Relaxed structures: Hf3ZrO8

In Hf3ZrO8 at 15 GPa, every Zr atom was replaced by Ti or Sn. Each began in the structure of Hf3ZrO8, and the atoms and the lattice relaxed at 15 GPa within its symmetry.

Hf3TiO8 (R-3m), at 15 GPa, relaxed in r2SCAN (VASP):
{"group": "R-3m", "cell": {"a": 3.478, "c": 33.675}, "sites": [["Hf", "3a", 0, 0, 0], ["Hf", "6c", 0, 0, 0.2475], ["O", "6c", 0, 0, 0.0642], ["O", "6c", 0, 0, 0.1846], ["O", "6c", 0, 0, 0.3117], ["O", "6c", 0, 0, 0.4405], ["Ti", "3b", 0, 0, 0.5]]}

Hf3TiO8 (R-3m), at 15 GPa, relaxed in PBEsol (VASP):
{"group": "R-3m", "cell": {"a": 3.468, "c": 33.522}, "sites": [["Hf", "3a", 0, 0, 0], ["Hf", "6c", 0, 0, 0.2473], ["O", "6c", 0, 0, 0.0643], ["O", "6c", 0, 0, 0.1844], ["O", "6c", 0, 0, 0.3117], ["O", "6c", 0, 0, 0.4406], ["Ti", "3b", 0, 0, 0.5]]}

Hf3SnO8 (R-3m), at 15 GPa, relaxed in r2SCAN (VASP):
{"group": "R-3m", "cell": {"a": 3.489, "c": 34.747}, "sites": [["Hf", "3a", 0, 0, 0], ["Hf", "6c", 0, 0, 0.2506], ["O", "6c", 0, 0, 0.0619], ["O", "6c", 0, 0, 0.1879], ["O", "6c", 0, 0, 0.3125], ["O", "6c", 0, 0, 0.4372], ["Sn", "3b", 0, 0, 0.5]]}

Hf3SnO8 (R-3m), at 15 GPa, relaxed in PBEsol (VASP):
{"group": "R-3m", "cell": {"a": 3.477, "c": 34.77}, "sites": [["Hf", "3a", 0, 0, 0], ["Hf", "6c", 0, 0, 0.2509], ["O", "6c", 0, 0, 0.0616], ["O", "6c", 0, 0, 0.1882], ["O", "6c", 0, 0, 0.3126], ["O", "6c", 0, 0, 0.4369], ["Sn", "3b", 0, 0, 0.5]]}
